Computed properties of Bi3GaS3Se3 (Pm)

Bi3GaS3Se3 was derived from Bi3SbS3Te3 (Pm; itself made from Bi2Te3 by substitution) by replacing Sb by Ga, then replacing Te by Se.

Structure relaxed by r2SCAN+rVV10 in the program VASP. Also run on that structure: the hybrid HSE06 (VASP) and the hybrid r2SCAN50 (VASP). Relaxed separately: rev-vdW-DF2 (Quantum ESPRESSO).

Computing times, on virtual CPUs of a shared AMD EPYC server
Method | k-points | One run
r2SCAN+rVV10 (VASP) | 4×7×3 | not given
rev-vdW-DF2 (Quantum ESPRESSO) | 4×7×3 | 7.6 min on 8 CPUs
r2SCAN50 (VASP) | 2×4×2 | not given
HSE06 (VASP) | 2×4×2 | not given
One run is the wall time to compute the 10-atom cell from scratch, at fixed geometry with those k-points, plus any analysis of its bands, orbitals and charges, which differs between methods.

Spin-orbit coupling is left out of the properties listed below, though the crystal holds Bi. The formation energy's elemental references include the S8 molecule. r2SCAN50 is a global hybrid on r2SCAN. r2SCAN50 typically makes a semiconductor's gap 2.2 eV too wide.

Monoclinic, Pm (No. 6), with a = 6.902 Å, b = 4.002 Å, c = 10.107 Å, β = 106.3°
S 1a (0.078, 0, 0.0373), 1b (0.284, 1/2, 0.3476), 1b (0.524, 1/2, 0.9765)
Ga 1a (0.348, 0, 0.2399)
Se 1a (0.718, 0, 0.3219), 1a (0.218, 0, 0.6464), 1b (0.726, 1/2, 0.6334)
Bi 1a (0.617, 0, 0.8030), 1b (0.118, 1/2, 0.8147), 1b (0.869, 1/2, 0.1793)

Ga has 3 S at 2.35 to 2.38 and 1 Se at 2.46 Å.

Property | Method and value
Band gap (eV) | r2SCAN+rVV10 gives 0.98, HSE06 gives 1.34, rev-vdW-DF2 gives 0.66, r2SCAN50 gives 3.27
Formation energy (eV/atom) | r2SCAN+rVV10 gives −0.473, rev-vdW-DF2 gives −0.431
Volume per atom (Å³) | r2SCAN+rVV10 gives 26.80, rev-vdW-DF2 gives 26.79
Harmonic-mean electron mass (m_e) | r2SCAN+rVV10 gives 0.383
Harmonic-mean hole mass (m_e) | r2SCAN+rVV10 gives 0.60

In r2SCAN+rVV10 the gap is indirect; the valence edge is mainly Se p and S p.